Relaxed structures: Co3NiFe4

A uniaxial stress strained Co3NiFe4 along [001]. Positive strain is tensile. The atoms and the rest of the lattice relaxed, so that the only stress is the imposed one.

Co3NiFe4 (Im-3m), spin-polarized, relaxed in PBE:
{"group": "Im-3m", "cell": {"a": 5.691}, "sites": [["Co", "6b", 0, 0, 0.5], ["Fe", "8c", 0.25, 0.25, 0.25], ["Ni", "2a", 0, 0, 0]]}

Co3NiFe4 (Im-3m), -1.5% uniaxial strain along [001], spin-polarized, relaxed in PBE:
{"group": "I4/mmm", "cell": {"a": 5.73, "c": 5.606}, "sites": [["Co", "2a", 0, 0, 0], ["Co", "4c", 0, 0.5, 0], ["Fe", "8f", 0.25, 0.25, 0.25], ["Ni", "2b", 0, 0, 0.5]]}

Co3NiFe4 (Im-3m), -3% uniaxial strain along [001], spin-polarized, relaxed in PBE:
{"group": "I4/mmm", "cell": {"a": 5.766, "c": 5.52}, "sites": [["Co", "2a", 0, 0, 0], ["Co", "4c", 0, 0.5, 0], ["Fe", "8f", 0.25, 0.25, 0.25], ["Ni", "2b", 0, 0, 0.5]]}

Co3NiFe4 (Im-3m), -4.5% uniaxial strain along [001], spin-polarized, relaxed in PBE:
{"group": "I4/mmm", "cell": {"a": 5.802, "c": 5.435}, "sites": [["Co", "2a", 0, 0, 0], ["Co", "4c", 0, 0.5, 0], ["Fe", "8f", 0.25, 0.25, 0.25], ["Ni", "2b", 0, 0, 0.5]]}

Co3NiFe4 (Im-3m), -4.5% uniaxial strain along [001], other dimensions held, spin-polarized, relaxed in PBE:
{"group": "I4/mmm", "cell": {"a": 5.691, "c": 5.435}, "sites": [["Co", "2a", 0, 0, 0], ["Co", "4c", 0, 0.5, 0], ["Fe", "8f", 0.25, 0.25, 0.25], ["Ni", "2b", 0, 0, 0.5]]}
